Zr4CN2O (Cmmm)

Zr4CN2O was built from Zr4C3O (Cmmm) by replacing 66.7% of the C by N in an ordered pattern.

Method
Structure relaxed by r2SCAN in a DFT program. Relaxed separately: the hybrid HSE06, PBEsol and the machine-learned potential SevenNet-0.

Computing times, on virtual CPUs of a shared AMD EPYC server
Method | k-points | One run
r2SCAN | 7×7×11 | 72 s on 1 CPU
PBEsol | 7×7×11 | 32 s on 1 CPU
HSE06 | 6×6×9 | 49 s on 4 CPUs
SevenNet-0 | n/a | under 1 s on 1 CPU
One run is the wall time to compute the 8-atom cell from scratch, at fixed geometry with those k-points, plus any analysis of its bands, orbitals and charges, which differs between methods.

The formation energy's elemental references include diamond-cubic C. HSE06 tends to make a metal's bands too wide and its moments too large, so a GGA is often nearer to measurement. The density of states is a broadened average over interpolated bands, and can be 20% or more from the value at the Fermi level itself.

Structure
data_Zr4CN2O
_symmetry_space_group_name_H-M 'Cmmm'
_symmetry_Int_Tables_number 65
_cell_length_a 6.545
_cell_length_b 9.261
_cell_length_c 3.265
_cell_angle_alpha 90
_cell_angle_beta 90
_cell_angle_gamma 90
loop_
_atom_site_label
_atom_site_fract_x
_atom_site_fract_y
_atom_site_fract_z
C1 0 0.5 0.5
N1 0.25 0.25 0
O1 0 0 0.5
Zr1 0.2644 0 0
Zr2 0 0.2592 0.5

Properties
Property | r2SCAN | HSE06 | PBEsol | SevenNet-0
Formation energy (eV/atom) | −1.979 | −1.887 | −1.921 | −1.723
Volume per atom (Å³) | 12.37 | 12.19 | 12.07 | 12.53
Bulk modulus (GPa) | 233 | 241 | 240 | 216
Density of states within 0.4 eV of E_F (states/eV per atom) | 0.27 | 0.22 | 0.29 | n/a
Shear modulus (GPa) | 138 | 148 | 140 | 86
Debye temperature from elasticity (K) | 631 | 651 | 634 | 506

It has no band gap in r2SCAN, and the states at the Fermi level are mainly Zr d. It has none in HSE06 either.

Stability
At 0 K, PBEsol finds no imaginary vibration at the zone centre. Its r2SCAN energy of mixing from Zr4C3O and Zr4N3O in the Cmmm structure is −39 meV/atom.